Relaxed structures: Sc5PtIn4

Films of Sc5PtIn4 were cut with (110) or (101) faces. Each has the bulk's composition, and bare surfaces. Indices refer to the conventional cell of the ordered crystal (P4/mmm). The in-plane lattice was held at the bulk's, and all atoms relaxed.

Sc5PtIn4 (P4/mmm), relaxed in PBEsol:
{"group": "P4/mmm", "cell": {"a": 3.228, "c": 19.979}, "sites": [["In", "2h", 0.5, 0.5, 0.1042], ["In", "2h", 0.5, 0.5, 0.3121], ["Pt", "1d", 0.5, 0.5, 0.5], ["Sc", "1a", 0, 0, 0], ["Sc", "2g", 0, 0, 0.2084], ["Sc", "2g", 0, 0, 0.4184]]}

Sc5PtIn4 (P4/mmm), relaxed in r2SCAN+SOC:
{"group": "P4/mmm", "cell": {"a": 3.255, "c": 20.236}, "sites": [["In", "2h", 0.5, 0.5, 0.1044], ["In", "2h", 0.5, 0.5, 0.3123], ["Pt", "1d", 0.5, 0.5, 0.5], ["Sc", "1a", 0, 0, 0], ["Sc", "2g", 0, 0, 0.2088], ["Sc", "2g", 0, 0, 0.4191]]}

The (110) surface of Sc5PtIn4 (P4/mmm), 9.2 Å film, relaxed in r2SCAN:
40
Lattice="20.2234 0 0 0 4.6068 0 0 0 19.9025" pbc="T T F"
Sc 8.528 2.303 6.421
Sc 11.695 2.303 6.421
In 2.111 0 6.537
In 6.313 0 6.455
In 13.911 0 6.455
In 18.113 0 6.537
Sc 0 2.303 6.515
Sc 4.203 2.303 6.473
Sc 16.02 2.303 6.473
Pt 10.112 0 6.749
In 6.341 2.303 8.696
In 13.882 2.303 8.696
Sc 4.28 0 8.835
Sc 8.467 0 8.798
Sc 11.756 0 8.798
Sc 15.943 0 8.835
In 2.129 2.303 8.757
Pt 10.112 2.303 8.789
In 18.094 2.303 8.757
Sc 0 0 8.851
In 2.129 0 11.145
Pt 10.112 0 11.114
In 18.094 0 11.145
Sc 0 2.303 11.052
Sc 4.28 2.303 11.068
Sc 8.467 2.303 11.104
Sc 11.756 2.303 11.104
Sc 15.943 2.303 11.068
In 6.341 0 11.206
In 13.882 0 11.206
Pt 10.112 2.303 13.154
Sc 0 0 13.388
Sc 4.203 0 13.429
Sc 16.02 0 13.429
In 2.111 2.303 13.366
In 6.313 2.303 13.448
In 13.911 2.303 13.448
In 18.113 2.303 13.366
Sc 8.528 0 13.481
Sc 11.695 0 13.481

The (110) surface of Sc5PtIn4 (P4/mmm), 9.2 Å film, relaxed in PBEsol:
40
Lattice="19.9816 0 0 0 4.565 0 0 0 19.9025" pbc="T T F"
Sc 8.423 2.283 6.438
Sc 11.559 2.283 6.438
In 6.234 0 6.485
In 13.748 0 6.485
Sc 4.155 2.283 6.52
Sc 15.826 2.283 6.52
In 2.087 0 6.569
In 17.895 0 6.569
Sc 0 2.283 6.558
Pt 9.991 0 6.766
In 6.27 2.283 8.716
In 13.711 2.283 8.716
Sc 4.229 0 8.848
Sc 8.356 0 8.809
Sc 11.626 0 8.809
Sc 15.752 0 8.848
In 2.104 2.283 8.774
Pt 9.991 2.283 8.788
In 17.877 2.283 8.774
Sc 0 0 8.862
Sc 0 2.283 11.04
In 2.104 0 11.128
Pt 9.991 0 11.114
In 17.877 0 11.128
Sc 4.229 2.283 11.055
Sc 8.356 2.283 11.094
Sc 11.626 2.283 11.094
Sc 15.752 2.283 11.055
In 6.27 0 11.186
In 13.711 0 11.186
Pt 9.991 2.283 13.136
Sc 0 0 13.344
In 2.087 2.283 13.334
In 17.895 2.283 13.334
Sc 4.155 0 13.382
Sc 15.826 0 13.382
In 6.234 2.283 13.418
In 13.748 2.283 13.418
Sc 8.423 0 13.465
Sc 11.559 0 13.465

The (101) surface of Sc5PtIn4 (P4/mmm), 9.6 Å film, relaxed in r2SCAN:
30
Lattice="20.4839 0 0 0 3.2575 0 0 0 22.1116" pbc="T T F"
In 1.327 1.629 6.523
Sc 11.561 0 6.778
In 5.886 1.629 6.987
Sc 15.617 0 7.48
Sc 19.677 0 7.841
Sc 3.469 0 8.053
Pt 10.262 1.629 8.312
In 13.378 1.629 8.583
Sc 8.093 0 8.714
In 17.43 1.629 9.238
In 1.208 1.629 9.636
In 5.397 1.629 9.91
Sc 11.221 0 10.223
Sc 15.104 0 10.67
Sc 19.398 0 11.056
Pt 9.156 1.629 11.056
Sc 3.208 0 11.441
Sc 7.09 0 11.889
In 12.914 1.629 12.202
In 17.104 1.629 12.476
In 0.882 1.629 12.874
Sc 10.219 0 13.397
In 4.933 1.629 13.528
Pt 8.049 1.629 13.799
Sc 14.842 0 14.058
Sc 19.118 0 14.271
Sc 2.694 0 14.632
In 12.426 1.629 15.125
Sc 6.75 0 15.334
In 16.985 1.629 15.589

The (101) surface of Sc5PtIn4 (P4/mmm), 9.6 Å film, relaxed in PBEsol:
30
Lattice="20.2406 0 0 0 3.228 0 0 0 22.1116" pbc="T T F"
In 1.35 1.614 6.554
Sc 11.458 0 6.803
In 5.798 1.614 7.012
Sc 15.437 0 7.498
Sc 19.455 0 7.862
Sc 3.435 0 8.124
Pt 10.131 1.614 8.321
In 13.226 1.614 8.624
Sc 7.978 0 8.749
In 17.232 1.614 9.246
In 1.189 1.614 9.651
In 5.33 1.614 9.94
Sc 11.096 0 10.218
Sc 14.943 0 10.666
Sc 19.167 0 11.056
Pt 9.047 1.614 11.056
Sc 3.151 0 11.446
Sc 6.998 0 11.893
In 12.764 1.614 12.171
In 16.905 1.614 12.461
In 0.861 1.614 12.866
Sc 10.116 0 13.362
In 4.867 1.614 13.488
Pt 7.963 1.614 13.791
Sc 14.658 0 13.988
Sc 18.879 0 14.25
Sc 2.657 0 14.614
In 12.296 1.614 15.099
Sc 6.636 0 15.309
In 16.744 1.614 15.558

The (101) surface of Sc5PtIn4 (P4/mmm), 9.6 Å film, relaxed in r2SCAN+SOC:
30
Lattice="20.4948 0 0 0 3.2548 0 0 0 22.1116" pbc="T T F"
In 1.317 1.627 6.524
Sc 11.551 0 6.785
In 5.892 1.627 6.984
Sc 15.619 0 7.487
Sc 19.679 0 7.844
Sc 3.467 0 8.041
Pt 10.269 1.627 8.327
In 13.379 1.627 8.581
Sc 8.1 0 8.716
In 17.434 1.627 9.241
In 1.207 1.627 9.633
In 5.393 1.627 9.9
Sc 11.231 0 10.235
Sc 15.108 0 10.675
Sc 19.408 0 11.056
Pt 9.16 1.627 11.056
Sc 3.213 0 11.437
Sc 7.09 0 11.876
In 12.928 1.627 12.212
In 17.114 1.627 12.478
In 0.887 1.627 12.871
Sc 10.221 0 13.396
In 4.942 1.627 13.53
Pt 8.052 1.627 13.784
Sc 14.854 0 14.07
Sc 19.136 0 14.268
Sc 2.702 0 14.624
In 12.429 1.627 15.127
Sc 6.77 0 15.326
In 17.004 1.627 15.587
